Tetragonal Sr2HfMnO6 from first principles

This crystal was built from Sr2HfTiO6 (P4/mmm; itself made from SrTiO3 by substitution) by replacing Ti by Mn.

PBE: plane-wave DFT (VASP), gave the structure
MACE-MPA-0: machine-learned potential, relaxed for itself

Computing times, on virtual CPUs of a shared server
Method | k-points | One run
PBE (VASP) | 7×7×4 | 5.9 min on 1 CPU
MACE-MPA-0 | n/a | under 1 s on 1 CPU
One run is the wall time to compute the 10-atom cell from scratch, at fixed geometry with those k-points, plus any analysis of its bands, orbitals and charges, which differs between methods.

A machine-learned potential finds that this structure, once disturbed, distorts and gains at least 19 meV per atom. The density of states is a broadened average over interpolated bands, and can be 20% or more from the value at the Fermi level itself. The orbitals' densities at the program's own Fermi level add up to more than the PBE density of states. Two such values in three are over 10% too low, and some by half. PBE often misses the gap of magnetic compounds like this one. The formation energy's elemental references include antiferromagnetic fcc Mn. Bulk Sr2HfMnO6 was computed with parallel spins. At its relaxed geometry under PBE, one antiparallel start ends about 35 meV per magnetic atom lower, so the moment, gap and stability given are not the ground state's.

data_Sr2HfMnO6
_symmetry_space_group_name_H-M 'P4/mmm'
_symmetry_Int_Tables_number 123
_cell_length_a 4.037
_cell_length_b 4.037
_cell_length_c 7.891
_cell_angle_alpha 90
_cell_angle_beta 90
_cell_angle_gamma 90
loop_
_atom_site_label
_atom_site_fract_x
_atom_site_fract_y
_atom_site_fract_z
O1 0 0.5 0
O2 0.5 0.5 0.2643
O3 0 0.5 0.5
Mn1 0.5 0.5 0.5
Sr1 0 0 0.2677
Hf1 0.5 0.5 0

Formation energy (eV/atom): PBE gives −2.796
Spin moment per atom (μB): PBE gives 0.30
Volume per atom (Å³): PBE gives 12.86, MACE-MPA-0 gives 13.00
Bulk modulus (GPa): MACE-MPA-0 gives 149
Density of states at E_F (states/eV per atom): PBE gives 0.16

It has no band gap in PBE, and the states at the Fermi level are mainly O p and Mn d.

At 0 K, MACE-MPA-0 finds it unstable, with imaginary vibration at the zone centre (down to 101i cm⁻¹).